Relaxed structures from a DFT study of Re on Sn's site in SnO (P4/nmm)

They can include metastable forms and reference structures, such as a clean host or a free molecule. Learned potentials proposed many of the starting structures, and made any amorphous part.

A periodic cell (O24ReSn23, charge +3), relaxed in r2SCAN+rVV10:
48
Lattice="7.5891 -3.7946 4.7668 3.7946 7.5891 -4.7668 -3.7946 7.5891 4.7668" pbc="T T T"
Sn 6.567 6.646 -1.182
Sn 2.875 6.694 -1.18
Sn 2.86 10.376 -1.192
Sn 2.936 2.903 -1.123
O 8.543 2.862 -0.006
O 2.823 4.747 -0.013
O 6.6 4.725 0.015
O 4.725 6.647 0.029
O 8.501 6.636 -0.03
O 0.956 6.675 -0.033
O 2.874 8.539 0.023
O 0.952 10.388 0
O 4.727 2.815 0.057
O 2.798 0.937 0.207
O 0.968 2.768 0.158
O 10.463 4.775 0.166
O 0.923 14.331 0.159
Re 0.92 0.949 0.652
Sn 4.766 8.561 1.136
Sn 4.837 0.958 1.218
Sn 4.73 4.768 1.191
Sn 8.426 4.756 1.19
Sn 0.965 4.87 1.162
Sn 0.957 8.524 1.155
Sn 0.975 12.214 1.156
Sn 6.521 -0.859 3.601
Sn 2.832 2.838 3.554
Sn 6.63 2.871 3.602
Sn -0.828 6.6 3.617
Sn 6.637 6.59 3.614
Sn 2.9 6.661 3.628
Sn 6.519 10.329 3.563
Sn 2.824 10.423 3.639
O 2.827 0.945 4.719
O 4.742 2.826 4.727
O 0.937 2.858 4.723
O -0.981 4.751 4.731
O 2.852 4.751 4.727
O 6.699 8.529 4.732
O 6.691 0.951 4.763
O 6.634 4.719 4.768
O 0.968 6.678 4.773
O 4.776 6.661 4.788
O 2.886 8.55 4.825
Sn 4.701 0.961 5.885
Sn 0.969 4.721 5.877
Sn 4.733 4.72 5.911
Sn 4.789 8.542 5.936

A periodic cell (O24ReSn23, charge +1, atomic moments summing to 1.8 μB), relaxed in r2SCAN+rVV10:
48
Lattice="7.5891 -3.7946 4.7668 3.7946 7.5891 -4.7668 -3.7946 7.5891 4.7668" pbc="T T T"
Sn 6.615 6.648 -1.181
Sn 2.869 6.702 -1.185
Sn 2.869 10.376 -1.182
Sn 2.856 2.918 -1.141
O 4.708 2.824 0.009
O 8.573 2.857 0.013
O 6.624 4.723 0.023
O 2.83 4.781 -0.022
O 4.745 6.644 -0.01
O 0.943 6.68 -0.027
O 2.864 8.541 0.03
O 0.947 10.397 -0.01
O 2.856 12.292 0.001
O 2.774 0.946 0.096
O 0.938 2.901 0.127
O 0.945 14.187 0.133
Re 0.941 0.957 0.708
Sn 4.77 8.542 1.141
Sn 4.793 0.967 1.199
Sn 8.481 4.748 1.188
Sn 0.96 4.839 1.179
Sn 4.727 4.763 1.157
Sn 0.941 8.535 1.156
Sn 0.973 12.252 1.184
Sn 2.827 2.813 3.541
Sn 6.613 -0.863 3.633
Sn 6.623 2.874 3.607
Sn -0.928 6.569 3.642
Sn 6.628 6.606 3.625
Sn 2.858 6.67 3.615
Sn 6.62 10.345 3.623
Sn 2.847 10.428 3.636
O 2.858 0.932 4.732
O 0.969 2.834 4.733
O 4.72 2.84 4.742
O 2.837 4.754 4.697
O 6.707 -2.834 4.819
O 4.756 -0.958 4.767
O 6.654 0.996 4.78
O 6.609 4.728 4.782
O 0.942 6.677 4.775
O 4.74 6.655 4.788
O 6.664 8.497 4.774
O 2.867 8.564 4.83
Sn 4.72 0.962 5.908
Sn 0.99 4.721 5.892
Sn 4.703 4.728 5.911
Sn 4.77 8.537 5.944

A periodic cell (O24ReSn23, charge +1, atomic moments summing to 3.6 μB), relaxed in r2SCAN+rVV10:
48
Lattice="7.5891 -3.7946 4.7668 3.7946 7.5891 -4.7668 -3.7946 7.5891 4.7668" pbc="T T T"
Sn 2.911 2.901 -1.16
Sn 2.868 6.694 -1.159
Sn 6.604 6.667 -1.157
Sn 2.865 10.391 -1.158
O 4.744 2.84 0.02
O 8.525 2.854 0.037
O 2.856 4.772 -0.03
O 6.624 4.758 -0.006
O 0.959 6.67 -0.024
O 4.738 6.657 0.023
O 2.855 8.545 0.038
O 6.631 8.535 0.017
O 0.949 10.417 -0.014
O 4.749 10.424 0.008
O 2.861 12.304 -0.007
O 2.871 0.941 0.05
O 0.961 2.869 0.05
O 10.413 4.75 0.055
O 0.949 14.204 0.051
Re 0.953 0.947 0.661
Sn 4.779 0.952 1.197
Sn 0.971 4.803 1.153
Sn 4.744 4.765 1.165
Sn 8.487 4.766 1.188
Sn 0.94 8.538 1.159
Sn 4.749 8.544 1.187
Sn 0.966 12.28 1.169
Sn 6.575 -0.876 3.612
Sn 2.824 2.814 3.594
Sn 6.635 2.864 3.602
Sn -0.87 6.576 3.61
Sn 6.621 6.623 3.627
Sn 2.868 6.652 3.62
Sn 2.846 10.431 3.626
Sn 6.562 10.361 3.624
O 4.726 2.832 4.74
O 2.846 4.727 4.728
O 4.722 -0.931 4.758
O 6.657 0.971 4.773
O 6.618 4.735 4.778
O 0.969 6.645 4.779
O 4.734 6.64 4.807
O 2.857 8.547 4.8
O 6.638 8.519 4.792
Sn 4.728 0.97 5.918
Sn 0.979 4.721 5.911
Sn 4.725 4.72 5.916
Sn 4.734 8.53 5.958

A periodic cell (O24ReSn23, charge -1, atomic moments summing to 1.9 μB), relaxed in r2SCAN+rVV10:
48
Lattice="7.5891 -3.7946 4.7668 3.7946 7.5891 -4.7668 -3.7946 7.5891 4.7668" pbc="T T T"
Sn 3.338 9.975 -1.809
Sn 2.884 6.609 -1.305
Sn 6.609 6.68 -1.189
Sn 2.892 2.809 -1.057
O 2.892 8.533 -0.218
O 0.987 6.639 -0.056
O 4.724 6.632 -0.055
O 8.525 2.859 0.014
O 2.874 4.685 0.004
O 6.633 4.758 -0.003
O 10.355 4.768 -0.006
O 4.789 2.792 0.056
O 0.924 2.87 0.053
O 0.81 10.449 0.119
O 0.832 14.305 0.188
O 2.79 0.965 0.318
Re 0.806 1.021 0.885
Sn 1.048 8.583 1.065
Sn 4.714 8.582 1.066
Sn 4.849 0.943 1.234
Sn 0.985 4.825 1.172
Sn 4.756 4.791 1.164
Sn 8.5 4.774 1.175
Sn 0.981 12.258 1.201
Sn 2.899 2.83 3.538
Sn 6.574 -0.879 3.591
Sn 6.652 2.853 3.624
Sn 2.885 6.634 3.598
Sn 2.85 10.437 3.622
Sn 6.58 10.398 3.623
Sn 6.692 6.64 3.651
Sn -0.958 6.65 3.778
O 0.993 2.85 4.647
O 2.871 4.75 4.728
O 4.734 -0.91 4.776
O 2.84 0.943 4.753
O 6.662 0.976 4.784
O 4.753 2.831 4.796
O 6.651 4.692 4.787
O 4.786 6.628 4.788
O 1.01 6.707 4.766
O 2.912 8.539 4.753
O 6.619 8.566 4.757
O -0.967 4.94 4.957
Sn 0.945 4.694 5.865
Sn 4.742 4.733 5.928
Sn 4.767 8.527 5.93
Sn 4.737 0.958 5.964

A periodic cell (O24ReSn23, charge -3), relaxed in r2SCAN+rVV10:
48
Lattice="7.5891 -3.7946 4.7668 3.7946 7.5891 -4.7668 -3.7946 7.5891 4.7668" pbc="T T T"
Sn 3.254 6.998 -1.756
Sn 3.13 10.183 -1.741
Sn 6.651 6.617 -1.262
Sn 2.835 2.818 -1.017
O 2.831 8.539 -0.221
O 4.754 6.621 -0.123
O 6.628 4.699 0.031
O 0.866 2.789 0.074
O 4.799 2.778 0.053
O 8.527 2.847 0.059
O 8.479 6.613 0.058
O 2.824 4.553 0.168
O 10.38 4.758 0.192
O 0.764 6.593 0.163
O 0.846 10.493 0.157
O 0.938 14.33 0.193
O 2.815 0.957 0.259
Sn 4.721 8.57 0.962
Re 0.894 0.997 1.141
Sn 1.012 8.537 1.066
Sn 4.832 0.932 1.238
Sn 0.949 4.775 1.166
Sn 4.687 4.791 1.177
Sn 8.439 4.754 1.234
Sn 1.057 12.277 1.224
Sn 2.493 2.416 2.978
Sn 2.898 6.632 3.634
Sn 6.743 6.712 3.639
Sn 6.564 -0.997 3.68
Sn 6.653 2.832 3.663
Sn 2.852 10.413 3.657
Sn 6.656 10.478 3.739
Sn -0.957 6.672 3.763
O 0.943 2.863 4.541
O 2.843 0.925 4.636
O 6.602 0.848 4.748
O 6.694 4.803 4.674
O 4.849 6.711 4.729
O 0.979 6.719 4.769
O 2.911 8.521 4.812
O 6.682 8.629 4.825
O 4.935 2.88 4.884
O -0.926 4.915 4.915
O 2.909 4.928 4.852
Sn 1.025 4.664 5.837
Sn 4.683 1.035 5.906
Sn 4.775 4.744 5.885
Sn 4.803 8.521 5.996

A periodic cell (O24ReSn23, charge -2, atomic moments summing to 1 μB), relaxed in r2SCAN+rVV10:
48
Lattice="7.5891 -3.7946 4.7668 3.7946 7.5891 -4.7668 -3.7946 7.5891 4.7668" pbc="T T T"
Sn 3.246 6.98 -1.711
Sn 3.095 10.21 -1.696
Sn 6.675 6.586 -1.232
Sn 2.854 2.838 -1.025
O 2.844 8.544 -0.228
O 4.754 6.627 -0.133
O 4.796 2.782 0.049
O 6.629 4.709 0.026
O 0.889 2.797 0.134
O 8.529 2.852 0.065
O 2.828 4.582 0.141
O 0.781 6.61 0.146
O 8.487 6.611 0.056
O 0.866 10.479 0.097
O 10.397 4.742 0.234
O 0.934 14.309 0.219
O 2.815 0.968 0.284
Sn 4.719 8.567 0.973
Re 0.917 0.977 1.083
Sn 1 8.545 1.062
Sn 4.849 0.941 1.234
Sn 8.434 4.747 1.249
Sn 0.961 4.805 1.168
Sn 4.683 4.791 1.175
Sn 1.048 12.249 1.198
Sn 2.505 2.435 3.028
Sn 2.898 6.635 3.629
Sn 6.716 6.698 3.624
Sn 6.577 -0.984 3.705
Sn 6.653 2.841 3.657
Sn 2.858 10.41 3.653
Sn 6.636 10.459 3.734
Sn -0.947 6.664 3.752
O 0.946 2.859 4.535
O 2.839 0.929 4.613
O 6.68 4.802 4.685
O 4.834 6.704 4.735
O 6.612 0.861 4.762
O 2.892 4.915 4.832
O 0.969 6.729 4.774
O 2.913 8.524 4.812
O 6.675 8.615 4.819
O 4.908 2.877 4.851
O -0.928 4.89 4.878
Sn 1.018 4.671 5.832
Sn 4.684 1.049 5.903
Sn 4.757 4.735 5.882
Sn 4.798 8.514 5.992

A periodic cell (O24ReSn23, charge -2, atomic moments summing to 2.6 μB), relaxed in r2SCAN+rVV10:
48
Lattice="7.5891 -3.7946 4.7668 3.7946 7.5891 -4.7668 -3.7946 7.5891 4.7668" pbc="T T T"
Sn 3.22 7.064 -1.712
Sn 6.683 6.582 -1.261
Sn 2.834 10.477 -1.277
Sn 2.827 2.915 -1.063
O 4.762 6.643 -0.169
O 2.83 8.559 -0.145
O 2.849 0.99 0.04
O 4.768 2.849 0.02
O 6.659 4.703 -0.031
O 8.546 6.569 -0.005
O 0.978 10.483 -0.011
O 2.869 12.317 0.019
O 10.437 4.659 0.097
O 0.875 2.777 0.194
O 2.789 4.596 0.211
O 0.736 6.64 0.177
O 1.029 14.244 0.25
Sn 4.767 8.533 1
Re 0.971 0.95 1.075
Sn 0.967 8.528 1.093
Sn 4.748 0.949 1.188
Sn 8.484 4.728 1.164
Sn 0.926 4.816 1.22
Sn 4.687 4.79 1.153
Sn 1.038 12.255 1.245
Sn 2.515 2.432 3.039
Sn 6.667 6.728 3.604
Sn 2.831 10.394 3.627
Sn 6.64 -1.002 3.664
Sn 6.639 2.85 3.666
Sn -0.953 6.63 3.68
Sn 2.872 6.635 3.662
Sn 6.674 10.403 3.714
O 2.889 0.915 4.609
O 0.969 2.836 4.591
O 6.635 0.851 4.735
O 6.672 4.874 4.686
O 4.808 6.76 4.727
O 0.9 6.65 4.792
O 2.811 8.519 4.819
O 4.738 10.383 4.766
O 4.963 2.883 4.946
O 2.92 4.936 4.898
O 6.719 8.587 4.896
Sn 4.734 0.999 5.871
Sn 1.052 4.675 5.858
Sn 4.789 4.764 5.917
Sn 4.762 8.544 6.012

A periodic cell (O24ReSn23, atomic moments summing to 2.8 μB), relaxed in r2SCAN+rVV10:
48
Lattice="7.5891 -3.7946 4.7668 3.7946 7.5891 -4.7668 -3.7946 7.5891 4.7668" pbc="T T T"
Sn 2.855 6.671 -1.186
Sn 6.621 6.651 -1.195
Sn 2.86 10.408 -1.193
Sn 2.889 2.896 -1.126
O 8.525 2.84 0.047
O 4.75 2.853 0.036
O 6.638 4.745 0.015
O 2.851 4.762 0.015
O 4.744 6.65 -0.025
O 0.946 6.66 0.011
O 8.528 6.655 0.019
O 2.845 8.543 -0.007
O 0.946 10.431 0.007
O 2.864 12.314 0.024
O 2.898 0.948 0.064
O 0.953 2.901 0.07
O 10.388 4.738 0.062
O 0.949 14.173 0.069
Re 0.952 0.949 0.612
Sn 4.754 8.542 1.123
Sn 4.769 0.953 1.203
Sn 0.962 4.794 1.186
Sn 4.755 4.778 1.169
Sn 8.499 4.763 1.202
Sn 0.949 8.544 1.156
Sn 0.972 12.288 1.193
Sn 2.824 2.816 3.528
Sn 6.589 -0.899 3.638
Sn 6.641 2.861 3.619
Sn -0.896 6.589 3.642
Sn 2.851 6.65 3.619
Sn 6.633 6.636 3.636
Sn 2.847 10.436 3.645
Sn 6.583 10.376 3.645
O 2.843 0.946 4.723
O 0.959 2.832 4.724
O 4.735 2.845 4.734
O 2.845 4.736 4.715
O 6.646 0.972 4.787
O 6.632 4.747 4.779
O 0.969 6.641 4.795
O 4.732 6.644 4.784
O 2.846 8.545 4.799
O 6.633 8.519 4.81
Sn 4.714 0.976 5.908
Sn 0.987 4.707 5.904
Sn 4.713 4.72 5.907
Sn 4.731 8.523 5.96

A periodic cell (O24ReSn23, charge +2, atomic moments summing to 0.9 μB), relaxed in r2SCAN+rVV10:
48
Lattice="7.5891 -3.7946 4.7668 3.7946 7.5891 -4.7668 -3.7946 7.5891 4.7668" pbc="T T T"
Sn 2.883 6.701 -1.188
Sn 6.577 6.655 -1.179
Sn 2.875 10.382 -1.186
Sn 2.891 2.873 -1.124
O 4.721 2.811 0.029
O 8.549 2.866 0.001
O 6.601 4.728 0.011
O 2.824 4.752 -0.037
O 4.725 6.643 0.018
O 8.509 6.638 -0.024
O 0.96 6.678 -0.039
O 2.869 8.544 0.016
O 0.948 10.396 -0.019
O 2.829 12.328 -0.025
O 0.955 2.777 0.142
O 10.474 4.771 0.145
O 0.935 14.312 0.126
O 2.797 0.932 0.181
Re 0.94 0.953 0.795
Sn 0.945 8.533 1.145
Sn 0.966 12.239 1.148
Sn 4.828 0.958 1.216
Sn 4.72 4.756 1.166
Sn 8.445 4.755 1.187
Sn 0.966 4.853 1.152
Sn 4.758 8.552 1.157
Sn 6.576 -0.909 3.635
Sn 2.815 2.822 3.554
Sn 6.63 2.863 3.591
Sn -0.884 6.617 3.644
Sn 6.63 6.604 3.602
Sn 2.88 6.66 3.62
Sn 2.835 10.426 3.629
Sn 6.579 10.388 3.608
O 2.83 0.942 4.734
O 4.729 2.825 4.719
O 0.946 2.856 4.744
O 2.848 4.746 4.718
O 6.685 8.531 4.732
O 6.684 0.959 4.758
O 6.624 4.719 4.759
O 0.965 6.674 4.777
O 4.765 6.658 4.783
O 2.884 8.553 4.817
Sn 4.716 0.964 5.889
Sn 0.978 4.73 5.892
Sn 4.727 4.718 5.905
Sn 4.787 8.541 5.929

A periodic cell (O50ReSn49, charge +1, atomic moments summing to 1.9 μB), relaxed in r2SCAN+rVV10:
100
Lattice="0 -11.3837 4.7668 -7.5891 3.7946 9.5336 -11.3837 3.7946 -4.7668" pbc="T T T"
Sn -12.333 -0.923 -1.153
Sn -12.317 2.883 -1.198
Sn -8.554 2.873 -1.199
Sn -8.53 -0.931 -1.15
O -4.739 -2.853 -0.001
O -12.331 -2.828 0.004
O -8.528 -2.832 0.01
O -10.432 -0.934 -0.004
O -6.638 -0.944 0.012
O -2.832 -0.936 -0.001
O -12.333 0.973 -0.025
O -8.538 0.967 -0.023
O -4.748 0.956 0.018
O -14.229 2.864 -0.023
O -10.435 2.862 -0.04
O -10.432 -4.711 0.079
Re -10.431 -6.649 0.65
Sn -14.225 0.972 1.132
Sn -10.437 0.98 1.129
Sn -6.667 0.972 1.148
Sn -14.224 4.745 1.133
Sn -6.586 -6.649 1.186
Sn -2.854 -2.863 1.168
Sn -10.432 -2.797 1.186
Sn -6.626 -2.838 1.167
Sn -2.898 0.95 1.182
Sn -4.748 -8.543 3.609
Sn -0.977 -8.457 3.598
Sn -12.312 -4.778 3.562
Sn -8.545 -4.776 3.566
Sn -4.734 -4.748 3.612
Sn -12.331 -0.958 3.601
Sn -8.538 -0.956 3.598
Sn -4.743 -0.945 3.607
Sn -16.119 2.815 3.617
Sn -12.339 2.843 3.618
Sn -8.539 2.843 3.599
O -6.642 -8.529 4.74
O -14.222 -4.758 4.734
O -10.431 -4.757 4.722
O -6.63 -4.758 4.742
O -12.327 -2.869 4.735
O -8.536 -2.864 4.734
O -4.742 -2.842 4.743
O -6.642 -0.949 4.749
O -6.633 2.837 4.739
O -0.865 -10.442 4.798
O -2.826 -8.563 4.758
O -4.721 -6.655 4.764
O -12.333 -6.64 4.759
O -8.533 -6.642 4.754
O -2.846 -4.74 4.77
O -14.22 -0.963 4.755
O -10.433 -0.953 4.754
O -16.116 0.929 4.772
O -12.331 0.938 4.766
O -8.54 0.944 4.753
O -4.747 0.948 4.762
O -14.227 2.834 4.789
O -10.44 2.842 4.755
O -16.12 4.715 4.783
O -12.34 4.744 4.781
O -18.023 6.591 4.849
Sn -10.431 -6.637 5.899
Sn -6.64 -6.643 5.904
Sn -2.851 -6.634 5.931
Sn -14.214 -2.87 5.891
Sn -10.43 -2.867 5.888
Sn -6.647 -2.861 5.893
Sn -14.217 0.926 5.916
Sn -10.432 0.94 5.902
Sn -6.641 0.943 5.899
Sn -14.217 4.729 5.943
Sn -18.018 4.683 5.962
Sn -4.739 -8.547 8.361
Sn -16.091 -4.845 8.367
Sn -12.321 -4.754 8.382
Sn -8.533 -4.764 8.374
Sn -4.736 -4.757 8.367
Sn -12.315 -0.964 8.388
Sn -8.536 -0.985 8.384
Sn -16.085 -0.867 8.37
Sn -8.574 2.742 8.367
Sn -12.343 2.844 8.387
O -8.535 -6.652 9.532
O -4.731 -6.659 9.509
O -10.43 -4.758 9.531
O -6.63 -4.757 9.518
O -14.248 -4.73 9.535
O -8.533 -2.869 9.538
O -14.237 -0.977 9.534
O -6.636 -0.979 9.542
O -8.536 0.917 9.549
O -16.203 -2.858 9.566
O -12.318 -2.86 9.567
O -10.43 -0.969 9.554
Sn -10.425 -6.654 10.682
Sn -6.627 -6.657 10.675
Sn -10.414 -2.87 10.697
Sn -6.632 -2.876 10.68

A periodic cell (O50ReSn49, atomic moments summing to 2.8 μB), relaxed in r2SCAN+rVV10:
100
Lattice="0 -11.3837 4.7668 -7.5891 3.7946 9.5336 -11.3837 3.7946 -4.7668" pbc="T T T"
Sn -12.326 -0.946 -1.153
Sn -8.53 -0.945 -1.153
Sn -12.313 2.852 -1.224
Sn -8.543 2.856 -1.222
O -10.428 2.848 -0.054
O -10.43 -4.699 0.02
O -4.742 -2.853 0.005
O -12.341 -2.837 0.012
O -8.525 -2.837 0.011
O -2.852 -0.965 0.019
O -10.428 -0.949 -0.001
O -6.632 -0.943 -0.003
O -12.326 0.949 -0.022
O -4.74 0.946 0.009
O -8.536 0.952 -0.018
O -14.228 2.848 -0.041
Re -10.43 -6.649 0.542
Sn -14.225 0.963 1.121
Sn -10.434 0.971 1.128
Sn -6.653 0.966 1.146
Sn -14.215 4.735 1.105
Sn -6.622 -6.652 1.186
Sn -2.859 -2.869 1.178
Sn -10.434 -2.827 1.178
Sn -6.628 -2.832 1.174
Sn -2.865 0.947 1.186
Sn -12.321 -4.76 3.538
Sn -8.552 -4.761 3.531
Sn -4.746 -8.547 3.61
Sn -1.005 -8.483 3.608
Sn -4.746 -4.742 3.59
Sn -12.333 -0.954 3.592
Sn -8.54 -0.952 3.59
Sn -4.745 -0.952 3.589
Sn -16.129 2.832 3.619
Sn -12.326 2.84 3.598
Sn -8.538 2.84 3.587
O -6.637 -8.533 4.744
O -12.331 -6.644 4.716
O -8.538 -6.641 4.716
O -4.749 -6.637 4.745
O -14.23 -4.752 4.731
O -10.436 -4.75 4.706
O -6.645 -4.746 4.728
O -2.848 -4.735 4.744
O -12.332 -2.852 4.737
O -8.545 -2.85 4.73
O -4.748 -2.846 4.747
O -14.226 -0.956 4.746
O -10.435 -0.951 4.743
O -6.645 -0.95 4.743
O -4.747 0.946 4.744
O -6.639 2.838 4.735
O -0.996 -10.438 4.794
O -2.854 -8.531 4.775
O -16.124 0.938 4.768
O -12.328 0.942 4.759
O -8.537 0.945 4.752
O -14.22 2.827 4.756
O -10.431 2.834 4.75
O -16.114 4.716 4.792
O -12.317 4.727 4.769
O -18.017 6.579 4.791
Sn -10.434 -6.641 5.868
Sn -6.655 -6.633 5.887
Sn -2.869 -6.618 5.918
Sn -14.216 -2.864 5.886
Sn -10.434 -2.865 5.879
Sn -6.656 -2.859 5.885
Sn -14.219 0.934 5.906
Sn -10.43 0.936 5.901
Sn -6.638 0.943 5.893
Sn -14.204 4.712 5.936
Sn -18.024 4.715 5.957
Sn -4.742 -8.539 8.353
Sn -16.061 -4.821 8.377
Sn -12.323 -4.754 8.382
Sn -8.543 -4.75 8.362
Sn -4.743 -4.746 8.357
Sn -12.327 -0.957 8.39
Sn -8.538 -0.962 8.387
Sn -16.064 -0.898 8.374
Sn -12.329 2.84 8.387
Sn -8.593 2.78 8.379
O -8.54 -6.648 9.513
O -4.737 -6.645 9.509
O -14.211 -4.77 9.547
O -10.433 -4.754 9.533
O -6.642 -4.748 9.509
O -12.33 -2.857 9.547
O -8.539 -2.857 9.537
O -10.437 -0.967 9.54
O -6.642 -0.965 9.549
O -16.072 -2.861 9.553
O -14.216 -0.947 9.552
O -8.548 0.927 9.553
Sn -10.422 -6.658 10.678
Sn -6.636 -6.65 10.665
Sn -10.433 -2.86 10.691
Sn -6.639 -2.868 10.683

A periodic cell (O50ReSn49, charge +1, atomic moments summing to 1.8 μB), relaxed in r2SCAN+rVV10:
100
Lattice="0 -11.3837 4.7668 -7.5891 3.7946 9.5336 -11.3837 3.7946 -4.7668" pbc="T T T"
Sn -12.333 -0.926 -1.154
Sn -8.534 -0.931 -1.151
Sn -12.317 2.878 -1.201
Sn -8.55 2.881 -1.203
O -4.742 -2.852 0.001
O -12.333 -2.828 0.002
O -8.532 -2.83 0.014
O -10.434 -0.939 -0.002
O -6.642 -0.945 0.014
O -2.838 -0.937 0
O -12.332 0.97 -0.028
O -8.541 0.97 -0.033
O -4.754 0.956 0.016
O -14.23 2.861 -0.024
O -10.433 2.862 -0.043
O -10.432 -4.711 0.081
Re -10.433 -6.648 0.644
Sn -14.223 0.971 1.134
Sn -10.438 0.978 1.127
Sn -6.673 0.974 1.148
Sn -14.226 4.742 1.13
Sn -6.582 -6.652 1.184
Sn -2.854 -2.866 1.169
Sn -10.438 -2.801 1.192
Sn -6.63 -2.836 1.17
Sn -2.905 0.948 1.181
Sn -4.75 -8.542 3.612
Sn -0.98 -8.457 3.605
Sn -12.312 -4.776 3.561
Sn -8.545 -4.775 3.563
Sn -4.733 -4.744 3.61
Sn -12.328 -0.958 3.599
Sn -8.537 -0.953 3.597
Sn -4.742 -0.946 3.603
Sn -16.118 2.812 3.62
Sn -12.336 2.843 3.615
Sn -8.537 2.843 3.598
O -6.643 -8.526 4.743
O -14.222 -4.76 4.737
O -10.43 -4.76 4.721
O -6.627 -4.758 4.74
O -12.325 -2.868 4.732
O -8.536 -2.864 4.728
O -4.742 -2.841 4.741
O -6.632 2.836 4.744
O -0.873 -10.444 4.8
O -2.828 -8.565 4.762
O -4.719 -6.653 4.758
O -12.333 -6.642 4.753
O -8.532 -6.638 4.752
O -2.847 -4.737 4.768
O -14.218 -0.965 4.757
O -10.431 -0.954 4.758
O -6.641 -0.949 4.75
O -16.114 0.927 4.771
O -12.328 0.939 4.765
O -8.54 0.947 4.754
O -4.749 0.945 4.758
O -14.224 2.829 4.789
O -10.44 2.843 4.759
O -16.123 4.711 4.782
O -12.34 4.746 4.78
O -18.022 6.591 4.85
Sn -10.43 -6.639 5.899
Sn -6.639 -6.641 5.905
Sn -2.851 -6.629 5.927
Sn -14.21 -2.872 5.889
Sn -10.429 -2.869 5.885
Sn -6.649 -2.861 5.89
Sn -14.215 0.923 5.916
Sn -10.431 0.939 5.903
Sn -6.641 0.942 5.899
Sn -14.219 4.724 5.94
Sn -18.022 4.688 5.964
Sn -4.738 -8.546 8.361
Sn -16.087 -4.843 8.375
Sn -12.318 -4.755 8.383
Sn -8.53 -4.764 8.372
Sn -4.732 -4.758 8.365
Sn -12.313 -0.964 8.389
Sn -8.534 -0.984 8.384
Sn -16.083 -0.866 8.377
Sn -8.575 2.747 8.375
Sn -12.347 2.845 8.387
O -8.533 -6.652 9.534
O -4.73 -6.658 9.511
O -10.427 -4.76 9.534
O -6.627 -4.757 9.522
O -14.244 -4.731 9.538
O -8.532 -2.868 9.536
O -14.234 -0.977 9.538
O -6.636 -0.975 9.544
O -8.54 0.918 9.547
O -16.198 -2.853 9.567
O -12.316 -2.861 9.565
O -10.43 -0.969 9.556
Sn -10.425 -6.654 10.682
Sn -6.626 -6.657 10.676
Sn -10.413 -2.869 10.697
Sn -6.63 -2.874 10.679

A periodic cell (O50ReSn49, atomic moments summing to 2.7 μB), relaxed in r2SCAN+rVV10:
100
Lattice="0 -11.3837 4.7668 -7.5891 3.7946 9.5336 -11.3837 3.7946 -4.7668" pbc="T T T"
Sn -12.329 -0.94 -1.157
Sn -12.317 2.855 -1.227
Sn -8.55 2.855 -1.213
Sn -8.535 -0.945 -1.146
O -10.437 2.847 -0.053
O -10.429 -4.7 0.023
O -4.74 -2.854 0.002
O -12.338 -2.833 0.009
O -8.526 -2.839 0.014
O -10.435 -0.955 0.003
O -2.854 -0.962 0.023
O -6.637 -0.948 0
O -8.541 0.95 -0.018
O -12.33 0.953 -0.023
O -4.737 0.95 0.008
O -14.228 2.847 -0.035
Re -10.43 -6.649 0.547
Sn -14.227 0.963 1.126
Sn -10.437 0.966 1.125
Sn -6.655 0.963 1.135
Sn -14.215 4.736 1.11
Sn -6.622 -6.653 1.187
Sn -2.858 -2.868 1.172
Sn -10.434 -2.828 1.185
Sn -6.626 -2.834 1.168
Sn -2.863 0.952 1.186
Sn -12.319 -4.764 3.536
Sn -8.553 -4.76 3.543
Sn -4.749 -8.54 3.618
Sn -1.005 -8.483 3.603
Sn -4.746 -4.74 3.597
Sn -12.331 -0.957 3.592
Sn -8.538 -0.953 3.592
Sn -4.744 -0.948 3.593
Sn -16.126 2.829 3.612
Sn -12.327 2.835 3.602
Sn -8.535 2.836 3.591
O -6.641 -8.535 4.746
O -12.332 -6.646 4.712
O -8.54 -6.642 4.712
O -14.226 -4.754 4.731
O -10.437 -4.75 4.708
O -6.644 -4.742 4.731
O -12.331 -2.854 4.733
O -8.542 -2.848 4.731
O -4.746 -2.843 4.743
O -14.224 -0.953 4.747
O -10.434 -0.951 4.746
O -6.643 -0.948 4.746
O -4.744 0.945 4.747
O -6.637 2.839 4.739
O -0.995 -10.44 4.789
O -2.854 -8.527 4.779
O -4.741 -6.633 4.752
O -2.847 -4.736 4.75
O -16.123 0.941 4.765
O -12.327 0.938 4.756
O -8.535 0.943 4.75
O -14.222 2.83 4.758
O -10.429 2.831 4.75
O -16.115 4.717 4.783
O -12.322 4.725 4.765
O -18.02 6.579 4.79
Sn -10.435 -6.641 5.862
Sn -6.655 -6.632 5.878
Sn -2.863 -6.618 5.928
Sn -14.217 -2.865 5.881
Sn -10.433 -2.865 5.878
Sn -6.652 -2.857 5.885
Sn -14.218 0.935 5.903
Sn -10.43 0.935 5.9
Sn -6.636 0.944 5.896
Sn -14.208 4.713 5.936
Sn -18.019 4.714 5.957
Sn -4.739 -8.544 8.355
Sn -16.063 -4.818 8.367
Sn -12.323 -4.756 8.384
Sn -8.541 -4.748 8.369
Sn -4.739 -4.744 8.359
Sn -12.327 -0.959 8.387
Sn -8.538 -0.967 8.387
Sn -16.062 -0.895 8.37
Sn -12.335 2.844 8.394
Sn -8.598 2.774 8.375
O -8.538 -6.65 9.51
O -4.737 -6.645 9.501
O -14.214 -4.77 9.548
O -10.434 -4.752 9.534
O -6.639 -4.747 9.509
O -12.334 -2.858 9.544
O -8.54 -2.857 9.535
O -10.438 -0.965 9.54
O -6.639 -0.961 9.545
O -16.071 -2.86 9.552
O -14.216 -0.95 9.553
O -8.544 0.924 9.553
Sn -10.424 -6.66 10.669
Sn -6.632 -6.649 10.663
Sn -10.435 -2.858 10.687
Sn -6.639 -2.865 10.678
